Computed properties of Fe2AsCl (R3m)

This crystal was modelled from Fe2AsBr (R3m; itself made from MnSe by substitution) by replacing Br by Cl.

Method
Structure relaxed by PBEsol in the program VASP. Also run on that structure: SCAN (VASP). Relaxed separately: the machine-learned potential MACE-MPA-0.

Computing times, on virtual CPUs of a shared Intel Xeon server
Method | k-points | One run
PBEsol (VASP) | 13×13×13 | 5.2 min on 1 CPU
SCAN (VASP) | 13×13×13 | 16 min on 1 CPU
MACE-MPA-0 | n/a | under 1 s on 1 CPU
One run is the wall time to compute the 4-atom cell from scratch, at fixed geometry with those k-points, plus any analysis of its bands, orbitals and charges, which differs between methods.

A machine-learned potential finds that this structure, once disturbed, distorts and gains at least 54 meV per atom. Bulk Fe2AsCl was computed with parallel spins. At its relaxed geometry under PBEsol, the lower of two antiparallel starts ends within 15 meV per magnetic atom, so the true order is left open.

Structure
data_Fe2AsCl
_symmetry_space_group_name_H-M 'R3m'
_symmetry_Int_Tables_number 160
_cell_length_a 2.997
_cell_length_b 2.997
_cell_length_c 23.009
_cell_angle_alpha 90
_cell_angle_beta 90
_cell_angle_gamma 120
loop_
_atom_site_label
_atom_site_fract_x
_atom_site_fract_y
_atom_site_fract_z
Fe1 0 0 0.9869
Fe2 0 0 0.488
As1 0 0 0.3855
Cl1 0 0 0.8896

Properties
Property | Method and value
Formation energy (eV/atom) | PBEsol gives 0.052, MACE-MPA-0 gives 0.086
Spin moment per atom (μB) | PBEsol gives 0.98, SCAN gives 1.23
Volume per atom (Å³) | PBEsol gives 14.91, MACE-MPA-0 gives 17.17
Bulk modulus (GPa) | MACE-MPA-0 gives 57

It has no band gap in PBEsol, and the states at the Fermi level are mainly Fe d.

Stability
At 0 K, MACE-MPA-0 finds it unstable, with imaginary vibration in a supercell of 64 atoms (down to 127i cm⁻¹). In PBEsol it is unstable against its elements.